Zn2HgS2Te (P3m1)

This crystal was modelled from Cd2HgS2Te (P3m1; itself made from CdS by substitution) by replacing Cd by Zn.

PBEsol: plane-wave DFT (GPAW), gave the structure
PET-OMAD-S: machine-learned potential, relaxed for itself
r2SCAN: meta-GGA DFT (VASP), relaxed for itself

Computing times, on virtual CPUs of a shared server
Method | k-points | One run
PBEsol (GPAW) | 6×6×2 | 2 min on 2 CPUs
r2SCAN (VASP) | 6×6×2 | not given
HSE03 (VASP) | 4×4×1 | not given
PET-OMAD-S | n/a | under 1 s on 1 CPU
One run is the wall time to compute the 6-atom cell from scratch, at fixed geometry with those k-points, plus any analysis of its bands, orbitals and charges, which differs between methods.

The formation energy's elemental references include the S8 molecule.

The crystal is trigonal (P3m1). Its primitive cell in POSCAR format:
Zn2HgS2Te
1.0
2.0093 -3.4803 0
-4.0187 0 0
0 0 -10.2122
S Zn Te Hg
2 2 1 1
Direct
0 0 0.2368
0.3333 0.6667 0.9446
0 0 0.0088
0.6667 0.3333 0.3014
0.6667 0.3333 0.5576
0.3333 0.6667 0.7008

Hg has 1 S at 2.49 and 3 Te at 2.74 Å.

Property | PBEsol | PET-OMAD-S | r2SCAN
Formation energy (eV/atom) | −0.432 | −0.433 | n/a
Volume per atom (Å³) | 23.80 | 23.61 | 24.35
Bulk modulus (GPa) | 58 | 55 | n/a
Shear modulus (GPa) | 16 | 18 | n/a
Debye temperature from elasticity (K) | 191 | 202 | n/a
Highest TO phonon at Γ (cm⁻¹) | 308 | 309 | n/a

It has no band gap in PBEsol. The force field Stillinger-Weber disagrees on the bulk modulus, giving 93 GPa.

At 0 K, PBEsol finds no imaginary vibration at the zone centre, though PET-OMAD-S finds a vibration that is very soft or unstable.